Relaxed structures: GaVS4

Biaxial strain was applied to GaVS4 in the (001) plane. Positive strain is tensile. Indices refer to the conventional cell of the ordered crystal (Cmcm). The atoms and the rest of the lattice relaxed, so that the only stress is the imposed one.

GaVS4 (Cmcm), -1.6% biaxial strain in the (001) plane, relaxed in PBEsol (Quantum ESPRESSO):
{"group": "Cmcm", "cell": {"a": 6.72, "b": 9.854, "c": 7.153}, "sites": [["Ga", "4a", 0, 0, 0], ["S", "8f", 0, 0.2531, 0.0021], ["S", "8g", 0.2415, 0.001, 0.25], ["V", "4c", 0, 0.3633, 0.25]]}

GaVS4 (Cmcm), -0.8% biaxial strain in the (001) plane, relaxed in PBEsol (Quantum ESPRESSO):
{"group": "Cmcm", "cell": {"a": 6.775, "b": 9.934, "c": 7.122}, "sites": [["Ga", "4a", 0, 0, 0], ["S", "8f", 0, 0.2524, 0.0037], ["S", "8g", 0.2406, 0.0003, 0.75], ["V", "4c", 0, 0.3643, 0.25]]}

GaVS4 (Cmcm), +0.8% biaxial strain in the (001) plane, relaxed in PBEsol (Quantum ESPRESSO):
{"group": "Cmcm", "cell": {"a": 6.884, "b": 10.094, "c": 7.071}, "sites": [["Ga", "4a", 0, 0, 0], ["S", "8f", 0, 0.2512, 0.5069], ["S", "8g", 0.2388, 0.0033, 0.25], ["V", "4c", 0, 0.3658, 0.75]]}

GaVS4 (Cmcm), +1.6% biaxial strain in the (001) plane, relaxed in PBEsol (Quantum ESPRESSO):
{"group": "Cmcm", "cell": {"a": 6.939, "b": 10.174, "c": 7.047}, "sites": [["Ga", "4a", 0, 0, 0], ["S", "8f", 0, 0.2507, 0.0083], ["S", "8g", 0.2379, 0.0049, 0.75], ["V", "4c", 0, 0.3664, 0.25]]}

GaVS4 (Cmcm), +1.6% biaxial strain in the (001) plane, other dimensions held, relaxed in PBEsol (Quantum ESPRESSO):
{"group": "Cmcm", "cell": {"a": 6.939, "b": 10.174, "c": 7.095}, "sites": [["Ga", "4a", 0, 0, 0], ["S", "8f", 0, 0.2506, 0.0097], ["S", "8g", 0.2374, 0.0055, 0.75], ["V", "4c", 0, 0.3661, 0.25]]}
